Relaxed structures: BaAl4

In strained BaAl4, one Al atom in 20 (5-fold site) was replaced by Si, Ga or Ge. All runs used one cell of 25 atoms, in which the atoms and the lattice normal to the strained plane relaxed.

Si substituting for Al (5-fold site) in BaAl4 (I4/mmm), under +1.5% of biaxial strain in the (001) plane, 1 in 20, relaxed in LDA (GPAW):
{"group": "I4", "cell": {"a": 10.161, "c": 10.944}, "sites": [["Al", "2a", 0, 0, 0.0133], ["Al", "4b", 0, 0.5, 0.1506], ["Al", "8c", 0.0972, 0.1953, 0.6529], ["Al", "8c", 0.0976, 0.1985, 0.1481], ["Al", "8c", 0.1002, 0.7016, 0.5211], ["Al", "8c", 0.1019, 0.7012, 0.2801], ["Ba", "2a", 0, 0, 0.3992], ["Ba", "8c", 0.0986, 0.6999, 0.8994], ["Si", "2a", 0, 0, 0.7801]]}

Ga substituting for Al (5-fold site) in BaAl4 (I4/mmm), under +1.5% of biaxial strain in the (001) plane, 1 in 20, relaxed in LDA (GPAW):
{"group": "I4", "cell": {"a": 10.161, "c": 11.04}, "sites": [["Al", "2a", 0, 0, 0.0174], ["Al", "4b", 0, 0.5, 0.15], ["Al", "8c", 0.0983, 0.1966, 0.6512], ["Al", "8c", 0.0991, 0.2001, 0.1494], ["Al", "8c", 0.0999, 0.7009, 0.5192], ["Al", "8c", 0.1015, 0.6999, 0.2805], ["Ba", "2a", 0, 0, 0.3985], ["Ba", "8c", 0.0995, 0.7003, 0.8999], ["Ga", "2a", 0, 0, 0.7835]]}

Ge substituting for Al (5-fold site) in BaAl4 (I4/mmm), under +1.5% of biaxial strain in the (001) plane, 1 in 20, relaxed in LDA (GPAW):
{"group": "I4", "cell": {"a": 10.161, "c": 10.979}, "sites": [["Al", "2a", 0, 0, 0.0165], ["Al", "4b", 0, 0.5, 0.1505], ["Al", "8c", 0.0985, 0.1989, 0.1488], ["Al", "8c", 0.0991, 0.1988, 0.6512], ["Al", "8c", 0.1001, 0.7012, 0.5208], ["Al", "8c", 0.1009, 0.7011, 0.2806], ["Ba", "2a", 0, 0, 0.4002], ["Ba", "8c", 0.0986, 0.7001, 0.8992], ["Ge", "2a", 0, 0, 0.7801]]}
